Relaxed structures: Sc3Al2N5

Shear strain was applied to Sc3Al2N5 between [100] and [001]. The strain is the decrease of the right angle between them, in hundredths of a radian. Indices refer to the conventional cell of the ordered crystal (Immm). On the cubic axes of the simpler crystal in which Al and Sc aren't told apart, [001] is of the type <110> and [100] is of the type <110>. Only the atoms relaxed in the strained cells.

Sc3Al2N5 (Immm), +1.5% shear strain between [100] and [001], relaxed in PBEsol (VASP):
{"group": "C2/m", "cell": {"a": 15.418, "b": 4.389, "c": 3.034, "beta": 100.49}, "sites": [["Al", "4i", 0.2017, 0, 0.2028], ["N", "2b", 0, 0.5, 0], ["N", "4i", 0.1068, 0, 0.6035], ["N", "4i", 0.209, 0.5, 0.206], ["Sc", "2a", 0, 0, 0], ["Sc", "4i", 0.106, 0.5, 0.604]]}

Sc3Al2N5 (Immm), +3% shear strain between [100] and [001], relaxed in PBEsol (VASP):
{"group": "C2/m", "cell": {"a": 15.374, "b": 4.389, "c": 3.034, "beta": 99.66}, "sites": [["Al", "4i", 0.2017, 0, 0.2039], ["N", "2b", 0, 0.5, 0], ["N", "4i", 0.1068, 0, 0.6], ["N", "4i", 0.209, 0.5, 0.2029], ["Sc", "2a", 0, 0, 0], ["Sc", "4i", 0.106, 0.5, 0.6019]]}

Sc3Al2N5 (Immm), +4.5% shear strain between [100] and [001], relaxed in PBEsol (VASP):
{"group": "C2/m", "cell": {"a": 15.332, "b": 4.389, "c": 3.035, "beta": 98.83}, "sites": [["Al", "4i", 0.2017, 0, 0.2052], ["N", "2b", 0, 0.5, 0], ["N", "4i", 0.1066, 0, 0.5967], ["N", "4i", 0.209, 0.5, 0.2], ["Sc", "2a", 0, 0, 0], ["Sc", "4i", 0.1059, 0.5, 0.5999]]}
